Relaxed structures: CaZrPt6

In CaZrPt6, a fraction x of the Ca atoms was replaced by Li. Every composition used one cell of 16 atoms with 2 of these sites, and the atoms and the lattice relaxed.

LiZrPt6 (P4/mmm), relaxed in PBE (VASP):
{"group": "P4/mmm", "cell": {"a": 3.993, "c": 7.815}, "sites": [["Li", "1b", 0, 0, 0.5], ["Pt", "1c", 0.5, 0.5, 0], ["Pt", "1d", 0.5, 0.5, 0.5], ["Pt", "4i", 0, 0.5, 0.258], ["Zr", "1a", 0, 0, 0]]}
